Relaxed structures: TiO2

Shear strain was applied to TiO2 between [100] and [001]. The strain is the decrease of the right angle between them, in hundredths of a radian. Only the atoms relaxed in the strained cells.

TiO2 (P42/mnm), +0.75% shear strain between [100] and [001], relaxed in PBEsol (Quantum ESPRESSO):
{"group": "P2_1/c", "cell": {"a": 2.941, "b": 4.595, "c": 5.437, "beta": 122.32}, "sites": [["O", "4e", 0.1943, 0.1956, 0.1955], ["Ti", "2b", 0.5, 0, 0]]}

TiO2 (P42/mnm), +2.25% shear strain between [100] and [001], relaxed in PBEsol (Quantum ESPRESSO):
{"group": "P2_1/c", "cell": {"a": 2.941, "b": 4.595, "c": 5.4, "beta": 121.7}, "sites": [["O", "4e", 0.1913, 0.1963, 0.1949], ["Ti", "2b", 0.5, 0, 0]]}
